Relaxed structures: SnCu

Biaxial strain was applied to SnCu in the (0001) plane. Positive strain is tensile. The atoms and the rest of the lattice relaxed, so that the only stress is the imposed one.

SnCu (P63/mmc), relaxed in rev-vdW-DF2 (VASP):
{"group": "P6_3/mmc", "cell": {"a": 4.166, "c": 5.05}, "sites": [["Cu", "2a", 0, 0, 0], ["Sn", "2c", "1/3", "2/3", 0.25]]}

SnCu (P63/mmc), relaxed in MS-B86bl (VASP):
{"group": "P6_3/mmc", "cell": {"a": 4.132, "c": 5.002}, "sites": [["Cu", "2a", 0, 0, 0], ["Sn", "2c", "1/3", "2/3", 0.25]]}

SnCu (P63/mmc), -1% biaxial strain in the (0001) plane, relaxed in r2SCAN (our DFT code):
{"group": "P6_3/mmc", "cell": {"a": 4.097, "c": 5.052}, "sites": [["Cu", "2a", 0, 0, 0], ["Sn", "2c", "1/3", "2/3", 0.25]]}

SnCu (P63/mmc), -1% biaxial strain in the (0001) plane, relaxed in PBEsol (our DFT code):
{"group": "P6_3/mmc", "cell": {"a": 4.077, "c": 5.018}, "sites": [["Cu", "2a", 0, 0, 0], ["Sn", "2c", "1/3", "2/3", 0.25]]}

SnCu (P63/mmc), -1% biaxial strain in the (0001) plane, relaxed in r2SCAN+SOC (our DFT code):
{"group": "P6_3/mmc", "cell": {"a": 4.096, "c": 5.048}, "sites": [["Cu", "2a", 0, 0, 0], ["Sn", "2c", "1/3", "2/3", 0.25]]}

SnCu (P63/mmc), -1% biaxial strain in the (0001) plane, relaxed in MS-B86bl (VASP):
{"group": "P6_3/mmc", "cell": {"a": 4.091, "c": 5.031}, "sites": [["Cu", "2a", 0, 0, 0], ["Sn", "2c", "1/3", "2/3", 0.25]]}

SnCu (P63/mmc), -1% biaxial strain in the (0001) plane, relaxed in HISS (our DFT code):
{"group": "P6_3/mmc", "cell": {"a": 4.107, "c": 5.049}, "sites": [["Cu", "2a", 0, 0, 0], ["Sn", "2c", "1/3", "2/3", 0.25]]}

SnCu (P63/mmc), -1% biaxial strain in the (0001) plane, relaxed in HSE06 (our DFT code):
{"group": "P6_3/mmc", "cell": {"a": 4.121, "c": 5.066}, "sites": [["Cu", "2a", 0, 0, 0], ["Sn", "2c", "1/3", "2/3", 0.25]]}

SnCu (P63/mmc), +1% biaxial strain in the (0001) plane, relaxed in r2SCAN (our DFT code):
{"group": "P6_3/mmc", "cell": {"a": 4.18, "c": 4.981}, "sites": [["Cu", "2a", 0, 0, 0], ["Sn", "2c", "1/3", "2/3", 0.25]]}

SnCu (P63/mmc), +1% biaxial strain in the (0001) plane, relaxed in PBEsol (our DFT code):
{"group": "P6_3/mmc", "cell": {"a": 4.159, "c": 4.949}, "sites": [["Cu", "2a", 0, 0, 0], ["Sn", "2c", "1/3", "2/3", 0.25]]}

SnCu (P63/mmc), +1% biaxial strain in the (0001) plane, relaxed in r2SCAN+SOC (our DFT code):
{"group": "P6_3/mmc", "cell": {"a": 4.179, "c": 4.979}, "sites": [["Cu", "2a", 0, 0, 0], ["Sn", "2c", "1/3", "2/3", 0.25]]}

SnCu (P63/mmc), +1% biaxial strain in the (0001) plane, relaxed in MS-B86bl (VASP):
{"group": "P6_3/mmc", "cell": {"a": 4.174, "c": 4.97}, "sites": [["Cu", "2a", 0, 0, 0], ["Sn", "2c", "1/3", "2/3", 0.25]]}

SnCu (P63/mmc), +1% biaxial strain in the (0001) plane, relaxed in HISS (our DFT code):
{"group": "P6_3/mmc", "cell": {"a": 4.19, "c": 5.002}, "sites": [["Cu", "2a", 0, 0, 0], ["Sn", "2c", "1/3", "2/3", 0.25]]}

SnCu (P63/mmc), +1% biaxial strain in the (0001) plane, relaxed in HSE06 (our DFT code):
{"group": "P6_3/mmc", "cell": {"a": 4.205, "c": 5.016}, "sites": [["Cu", "2a", 0, 0, 0], ["Sn", "2c", "1/3", "2/3", 0.25]]}

SnCu (P63/mmc), +2% biaxial strain in the (0001) plane, relaxed in r2SCAN (our DFT code):
{"group": "P6_3/mmc", "cell": {"a": 4.221, "c": 4.952}, "sites": [["Cu", "2a", 0, 0, 0], ["Sn", "2c", "1/3", "2/3", 0.25]]}

SnCu (P63/mmc), +2% biaxial strain in the (0001) plane, relaxed in PBEsol (our DFT code):
{"group": "P6_3/mmc", "cell": {"a": 4.2, "c": 4.92}, "sites": [["Cu", "2a", 0, 0, 0], ["Sn", "2c", "1/3", "2/3", 0.25]]}

SnCu (P63/mmc), +2% biaxial strain in the (0001) plane, relaxed in rev-vdW-DF2 (VASP):
{"group": "P6_3/mmc", "cell": {"a": 4.25, "c": 4.988}, "sites": [["Cu", "2a", 0, 0, 0], ["Sn", "2c", "1/3", "2/3", 0.25]]}

SnCu (P63/mmc), +2% biaxial strain in the (0001) plane, relaxed in r2SCAN+SOC (our DFT code):
{"group": "P6_3/mmc", "cell": {"a": 4.22, "c": 4.951}, "sites": [["Cu", "2a", 0, 0, 0], ["Sn", "2c", "1/3", "2/3", 0.25]]}

SnCu (P63/mmc), +2% biaxial strain in the (0001) plane, relaxed in MS-B86bl (VASP):
{"group": "P6_3/mmc", "cell": {"a": 4.215, "c": 4.946}, "sites": [["Cu", "2a", 0, 0, 0], ["Sn", "2c", "1/3", "2/3", 0.25]]}

SnCu (P63/mmc), +2% biaxial strain in the (0001) plane, relaxed in HISS (our DFT code):
{"group": "P6_3/mmc", "cell": {"a": 4.231, "c": 4.98}, "sites": [["Cu", "2a", 0, 0, 0], ["Sn", "2c", "1/3", "2/3", 0.25]]}

SnCu (P63/mmc), +2% biaxial strain in the (0001) plane, relaxed in HSE06 (our DFT code):
{"group": "P6_3/mmc", "cell": {"a": 4.246, "c": 4.994}, "sites": [["Cu", "2a", 0, 0, 0], ["Sn", "2c", "1/3", "2/3", 0.25]]}

SnCu (P63/mmc), +2% biaxial strain in the (0001) plane, other dimensions held, relaxed in r2SCAN (our DFT code):
{"group": "P6_3/mmc", "cell": {"a": 4.221, "c": 5.013}, "sites": [["Cu", "2a", 0, 0, 0], ["Sn", "2c", "1/3", "2/3", 0.25]]}

SnCu (P63/mmc), +2% biaxial strain in the (0001) plane, other dimensions held, relaxed in PBEsol (our DFT code):
{"group": "P6_3/mmc", "cell": {"a": 4.2, "c": 4.981}, "sites": [["Cu", "2a", 0, 0, 0], ["Sn", "2c", "1/3", "2/3", 0.25]]}

SnCu (P63/mmc), +2% biaxial strain in the (0001) plane, other dimensions held, relaxed in r2SCAN+SOC (our DFT code):
{"group": "P6_3/mmc", "cell": {"a": 4.22, "c": 5.011}, "sites": [["Cu", "2a", 0, 0, 0], ["Sn", "2c", "1/3", "2/3", 0.25]]}

SnCu (P63/mmc), +2% biaxial strain in the (0001) plane, other dimensions held, relaxed in MS-B86bl (VASP):
{"group": "P6_3/mmc", "cell": {"a": 4.215, "c": 5.002}, "sites": [["Cu", "2a", 0, 0, 0], ["Sn", "2c", "1/3", "2/3", 0.25]]}

SnCu (P63/mmc), +2% biaxial strain in the (0001) plane, other dimensions held, relaxed in HISS (our DFT code):
{"group": "P6_3/mmc", "cell": {"a": 4.231, "c": 5.022}, "sites": [["Cu", "2a", 0, 0, 0], ["Sn", "2c", "1/3", "2/3", 0.25]]}

SnCu (P63/mmc), +2% biaxial strain in the (0001) plane, other dimensions held, relaxed in HSE06 (our DFT code):
{"group": "P6_3/mmc", "cell": {"a": 4.246, "c": 5.039}, "sites": [["Cu", "2a", 0, 0, 0], ["Sn", "2c", "1/3", "2/3", 0.25]]}
